Relaxed structures: Ti3O

In Ti3O, every Ti atom was replaced by Zr or Hf. Each began in the structure of Ti3O, and the atoms and the lattice relaxed within its symmetry.

Ti3O (P-31c), relaxed in r2SCAN (VASP):
{"group": "P-31c", "cell": {"a": 5.139, "c": 9.487}, "sites": [["O", "2a", 0, 0, 0.25], ["O", "2c", "1/3", "2/3", 0.25], ["Ti", "12i", 0.0062, 0.3339, 0.1172]]}

Ti3O (P-31c), relaxed in PBEsol (VASP):
{"group": "P-31c", "cell": {"a": 5.099, "c": 9.378}, "sites": [["O", "2a", 0, 0, 0.25], ["O", "2c", "1/3", "2/3", 0.25], ["Ti", "12i", 0.0057, 0.3338, 0.1182]]}

Zr3O (P-31c), relaxed in r2SCAN (VASP):
{"group": "P-31c", "cell": {"a": 5.675, "c": 10.342}, "sites": [["O", "2a", 0, 0, 0.25], ["O", "2c", "1/3", "2/3", 0.25], ["Zr", "12i", 0.0059, 0.3339, 0.1215]]}

Zr3O (P-31c), relaxed in PBEsol (VASP):
{"group": "P-31c", "cell": {"a": 5.621, "c": 10.236}, "sites": [["O", "2a", 0, 0, 0.25], ["O", "2c", "1/3", "2/3", 0.25], ["Zr", "12i", 0.0053, 0.3339, 0.1222]]}

Hf3O (P-31c), relaxed in r2SCAN (VASP):
{"group": "P-31c", "cell": {"a": 5.556, "c": 10.156}, "sites": [["Hf", "12i", 0.0029, 0.3338, 0.1192], ["O", "2a", 0, 0, 0.25], ["O", "2c", "1/3", "2/3", 0.25]]}

Hf3O (P-31c), relaxed in PBEsol (VASP):
{"group": "P-31c", "cell": {"a": 5.521, "c": 10.088}, "sites": [["Hf", "12i", 0.0022, 0.3338, 0.1199], ["O", "2a", 0, 0, 0.25], ["O", "2c", "1/3", "2/3", 0.25]]}

Zr3O (P-31c), held on the lattice of Ti3O, relaxed in r2SCAN (VASP):
{"group": "P-31c", "cell": {"a": 5.139, "c": 9.487}, "sites": [["O", "2a", 0, 0, 0.25], ["O", "2c", "1/3", "2/3", 0.25], ["Zr", "12i", 0.0063, 0.3388, 0.6192]]}

Zr3O (P-31c), held on the lattice of Ti3O, relaxed in PBEsol (VASP):
{"group": "P-31c", "cell": {"a": 5.099, "c": 9.382}, "sites": [["O", "2a", 0, 0, 0.25], ["O", "2c", "1/3", "2/3", 0.25], ["Zr", "12i", 0.0079, 0.3401, 0.6198]]}
